Crystal record: Li4Pd4Ge (I4/mmm)

This crystal was derived from Cu8Ge (I4/mmm) by replacing 50% of the Cu by Ag in an ordered pattern, then replacing Cu by Pd, then replacing Ag by Li.

How was it computed?
We optimised the atoms and lattice with plane-wave r2SCAN, keeping the symmetry. For comparison we relaxed it with the hybrid HSE06, PBEsol and the machine-learned potential PET-OMat-S.

Computing times, on virtual CPUs of a shared AMD EPYC server
Method | k-points | One run
r2SCAN | 8×8×8 | 45 s on 1 CPU
PBEsol | 8×8×8 | 26 s on 1 CPU
r2SCAN+rVV10 | 8×8×8 | 26 s on 1 CPU
HSE06 | 8×8×8 | 47 s on 8 CPUs
PET-OMat-S | n/a | under 1 s on 1 CPU
One run is the wall time to compute the 9-atom cell from scratch, at fixed geometry with those k-points, plus any analysis of its bands, orbitals and charges, which differs between methods.

HSE06 tends to make a metal's bands too wide and its moments too large, so a GGA is often nearer to measurement. The density of states is a broadened average over interpolated bands, and can be 20% or more from the value at the Fermi level itself.

What does the calculation predict?
Property | r2SCAN | HSE06 | PBEsol | PET-OMat-S
Formation energy (eV/atom) | −0.467 | −0.568 | −0.458 | −0.487
Volume per atom (Å³) | 13.71 | 13.81 | 13.42 | 14.10
Density of states at E_F (states/eV per atom) | 0.42 | 0.36 | 0.44 | n/a
Highest phonon at Γ (cm⁻¹) | 440 | 435 | 448 | 417

It has no band gap in r2SCAN, and the states at the Fermi level are mainly Pd d and Ge p. It has none in HSE06 either.

What is known of its stability?
At 0 K, r2SCAN finds no imaginary vibration at the zone centre, though PBEsol finds almost no stiffness against one strain.

Where are the atoms?
{"space_group": "I4/mmm (No. 139)", "abc_angstrom": [7.76, 7.76, 4.098], "angles": [90, 90, 90], "sites": [["Li", "8h", 0.3291, 0.3291, 0], ["Pd", "8i", 0, 0.3197, 0], ["Ge", "2a", 0, 0, 0]]}